Relaxed structures: ScGe2SbTe5

The amount of Li in ScGe2SbTe5 was varied, by putting it in place of one Ge atom (site 1 of 2) in cells of 63, 36 and 18 atoms. In each cell the atoms and the lattice relaxed.

Li substituting for Ge (site 1 of 2) in ScGe2SbTe5 (P3m1), 7.14% Li, relaxed in rVV10:
{"group": "P3", "cell": {"a": 11.302, "c": 17.358}, "sites": [["Ge", "1a", 0, 0, 0.0993], ["Ge", "3d", 0.0933, 0.6204, 0.8907], ["Ge", "3d", 0.1403, 0.4307, 0.0991], ["Ge", "3d", 0.2425, 0.0539, 0.8922], ["Ge", "3d", 0.4275, 0.2841, 0.0998], ["Li", "1c", "2/3", "1/3", 0.8971], ["Sb", "1b", "1/3", "2/3", 0.6722], ["Sb", "3d", 0.0437, 0.8061, 0.6758], ["Sb", "3d", 0.4757, 0.0959, 0.6715], ["Sc", "1b", "1/3", "2/3", 0.32], ["Sc", "3d", 0.048, 0.8095, 0.3194], ["Sc", "3d", 0.4764, 0.0955, 0.3196], ["Te", "1a", 0, 0, 0.4101], ["Te", "1a", 0, 0, 0.8031], ["Te", "1b", "1/3", "2/3", 0.0084], ["Te", "1c", "2/3", "1/3", 0.2193], ["Te", "1c", "2/3", "1/3", 0.5728], ["Te", "3d", 0.0474, 0.8094, 0.0087], ["Te", "3d", 0.0949, 0.62, 0.5748], ["Te", "3d", 0.0953, 0.6181, 0.2191], ["Te", "3d", 0.1417, 0.4286, 0.8022], ["Te", "3d", 0.1425, 0.4283, 0.4111], ["Te", "3d", 0.2362, 0.0463, 0.5756], ["Te", "3d", 0.2385, 0.0483, 0.219], ["Te", "3d", 0.4283, 0.286, 0.4108], ["Te", "3d", 0.4314, 0.2868, 0.8022], ["Te", "3d", 0.4778, 0.0973, 0.0078]]}

Li substituting for Ge (site 1 of 2) in ScGe2SbTe5 (P3m1), 12.5% Li, relaxed in rVV10:
{"group": "P3m1", "cell": {"a": 8.511, "c": 17.439}, "sites": [["Ge", "1c", "2/3", "1/3", 0.9026], ["Ge", "3d", 0.0055, 0.5028, 0.1113], ["Ge", "3d", 0.1652, 0.3304, 0.9017], ["Li", "1a", 0, 0, 0.1002], ["Sb", "1b", "1/3", "2/3", 0.3165], ["Sb", "3d", 0.3338, 0.1669, 0.3295], ["Sc", "1b", "1/3", "2/3", 0.681], ["Sc", "3d", 0.3348, 0.1674, 0.6804], ["Te", "1a", 0, 0, 0.4273], ["Te", "1a", 0, 0, 0.7794], ["Te", "1b", "1/3", "2/3", 0.9909], ["Te", "1c", "2/3", "1/3", 0.1982], ["Te", "1c", "2/3", "1/3", 0.5884], ["Te", "3d", 0.006, 0.503, 0.424], ["Te", "3d", 0.164, 0.3281, 0.197], ["Te", "3d", 0.1669, 0.3338, 0.589], ["Te", "3d", 0.3304, 0.1652, 0.9924], ["Te", "3d", 0.5002, 0.0004, 0.7799]]}

Li substituting for Ge (site 1 of 2) in ScGe2SbTe5 (P3m1), 25% Li, relaxed in rVV10:
18
Lattice="2.1233 -3.6777 0 -4.2466 0 0 0 0 -34.6579" pbc="T T T"
Te 0 0 -34.628
Ge 0 -2.452 -33.06
Te -2.123 -1.226 -30.89
Sc 0 0 -29.173
Te 0 -2.452 -27.553
Te -2.123 -1.226 -24.748
Sb 0 0 -23.025
Te 0 -2.452 -20.76
Ge -2.123 -1.226 -19.142
Te 0 0 -17.19
Ge 0 -2.452 -15.542
Te -2.123 -1.226 -13.583
Sc 0 0 -11.779
Te 0 -2.452 -10.228
Te -2.123 -1.226 -7.221
Sb 0 0 -5.445
Te 0 -2.452 -3.433
Li -2.123 -1.226 -1.849
